Crystal record: Ti3MoN2 (C2/m)

The starting structure is that of Ti2N (I4_1/amd), with 1/4 of the Ti replaced by Mo in one ordered arrangement.

Method
The geometry is from r2SCAN (our DFT code, 500 eV cutoff) under symmetry constraints. Single-point runs followed with the hybrid HSE06 (our DFT code). Values from PBEsol (our DFT code) follow a separate relaxation.

Computing times, on virtual CPUs of a shared AMD EPYC server
Method | k-points | One run
r2SCAN (our DFT code) | 9×9×5 | 1.8 min on 1 CPU
r2SCAN (VASP) | 9×9×5 | not given
PBEsol (our DFT code) | 9×9×5 | 74 s on 1 CPU
r2SCAN (our DFT code, second run) | 9×9×5 | 90 s on 1 CPU
HSE06 (our DFT code) | 9×9×5 | 2.4 min on 8 CPUs
HISS (our DFT code) | 9×9×5 | 1.7 min on 8 CPUs
One run is the wall time to compute the 12-atom cell from scratch, at fixed geometry with those k-points, plus any analysis of its bands, orbitals and charges, which differs between methods.

HSE06 tends to make a metal's bands too wide and its moments too large, so a GGA is often nearer to measurement. The density of states is a broadened average over interpolated bands, and can be 20% or more from the value at the Fermi level itself.

Structure
The crystal is monoclinic (C2/m). Its primitive cell in POSCAR format:
Ti3MoN2
1.0
4.7458 -2.129 -0.0558
4.7458 2.129 -0.0558
-3.4877 0 7.3718
N Ti Mo
4 6 2
Direct
0.3773 0.3773 0.0619
0.6227 0.6227 0.9381
0.3747 0.3747 0.5617
0.6253 0.6253 0.4383
0.6143 0.6143 0.1816
0.3884 0.3884 0.317
0.6116 0.6116 0.683
0.8636 0.8636 0.5615
0.1364 0.1364 0.4385
0.3857 0.3857 0.8184
0.8743 0.8743 0.0488
0.1257 0.1257 0.9512

Stability
At 0 K, PBEsol finds no imaginary vibration at the zone centre.

Properties
Property | Method and value
Formation energy (eV/atom) | r2SCAN gives −1.164, PBEsol gives −1.187
Volume per atom (Å³) | r2SCAN gives 12.34, PBEsol gives 12.11
Bulk modulus (GPa) | PBEsol gives 210
Density of states within 0.4 eV of E_F (states/eV per atom) | r2SCAN gives 0.55, HSE06 gives 0.37, PBEsol gives 0.62
Shear modulus (GPa) | PBEsol gives 93
Debye temperature from elasticity (K) | PBEsol gives 565

It has no band gap in r2SCAN, and the states at the Fermi level are mainly Ti d and Mo d. It has none in HSE06 or HISS either.